Relaxed structures: PdNiGeSi

Films of PdNiGeSi with (010) faces were cut to different thicknesses. Each has the bulk's composition, and bare surfaces. Indices refer to the conventional cell of the ordered crystal (Pmn21). The in-plane lattice was held at the bulk's, and all atoms relaxed.

The (010) surface of PdNiGeSi (Pmn21), 11.4 Å film, relaxed in PBE (VASP):
16
Lattice="6.0319 0 0 0 3.3598 0 0 0 23.7709" pbc="T T F"
Ge 0.278 1.68 6.583
Pd 1.94 0 7.668
Ni 4.24 1.68 7.812
Si 5.598 0 8.579
Si 2.512 1.68 9.401
Ni 1.169 0 10.416
Pd 4.962 1.68 10.374
Ge 3.429 0 11.463
Ge 0.413 1.68 12.308
Pd 1.946 0 13.397
Ni 4.185 1.68 13.355
Si 5.528 0 14.37
Si 2.582 1.68 15.192
Ni 1.224 0 15.959
Pd 4.956 1.68 16.103
Ge 3.294 0 17.188

The (010) surface of PdNiGeSi (Pmn21), 17.1 Å film, relaxed in PBE (VASP):
24
Lattice="6.0319 0 0 0 3.3598 0 0 0 29.482" pbc="T T F"
Ge 0.23 1.68 6.593
Pd 1.893 0 7.673
Ni 4.214 1.68 7.825
Si 5.563 0 8.588
Si 2.512 1.68 9.4
Ni 1.172 0 10.409
Pd 4.947 1.68 10.399
Ge 3.423 0 11.504
Ge 0.473 1.68 12.256
Ni 4.219 1.68 13.368
Pd 1.949 0 13.476
Si 5.598 0 14.294
Si 2.582 1.68 15.188
Pd 4.965 1.68 16.006
Ni 1.203 0 16.114
Ge 3.489 0 17.226
Ge 0.407 1.68 17.978
Pd 1.931 0 19.083
Ni 4.188 1.68 19.073
Si 5.528 0 20.082
Si 2.547 1.68 20.894
Ni 1.198 0 21.657
Pd 4.909 1.68 21.809
Ge 3.246 0 22.889
